Computed properties of InGa3As3Sb (R3m)

The starting structure is that of GaAs (F-43m), with 1/4 of the As replaced by Sb and 1/4 of the Ga replaced by In in one ordered arrangement.

How was it computed?
VASP relaxed the cell in r2SCAN, with PBE PAW potentials (Ga_d, As, In_d, Sb), a 450 eV cutoff, Gaussian smearing of 0.1 eV. A copy was also relaxed with PBEsol (VASP) and the machine-learned potential MACE-MPA-0.

Computing times, on virtual CPUs of a shared Intel Xeon server
Method | k-points | One run
r2SCAN (VASP) | 11×11×11 | 3 min on 8 CPUs
PBEsol (VASP) | 11×11×11 | 2.7 min on 4 CPUs
r2SCAN-L (VASP) | 11×11×11 | 2.9 min on 6 CPUs
HSE06 (VASP) | 6×6×6 | 78 min on 16 CPUs
MACE-MPA-0 | n/a | under 1 s on 1 CPU
One run is the wall time to compute the 8-atom cell from scratch, at fixed geometry with those k-points, plus any analysis of its bands, orbitals and charges, which differs between methods.

The density of states is a broadened average over interpolated bands, and can be 20% or more from the value at the Fermi level itself.

Where are the atoms?
The crystal is trigonal (R3m). Its primitive cell in extended XYZ format, in Å:
8
Lattice="-4.1577 0 0 2.0788 -3.6007 0 2.0788 1.2002 13.7347" pbc="T T T"
Ga 0 0 0.262
Ga -2.079 -1.2 6.706
Ga 0 -2.4 3.485
As 0 0 7.47
As -2.079 -1.2 4.246
As 0 -2.4 1.021
In 0 0 10.092
Sb 0 -2.4 11.356

What is known of its stability?
At 0 K, MACE-MPA-0 finds no imaginary vibration in a supercell of 32 atoms.

What does the calculation predict?
Property | Method and value
Formation energy (eV/atom) | r2SCAN gives −0.310, PBEsol gives −0.175, MACE-MPA-0 gives −0.216
Volume per atom (Å³) | r2SCAN gives 25.70, PBEsol gives 25.51, MACE-MPA-0 gives 26.73
Bulk modulus (GPa) | MACE-MPA-0 gives 48
Density of states at E_F (states/eV per atom) | r2SCAN gives 0.06, PBEsol gives 0.09

It has no band gap in r2SCAN.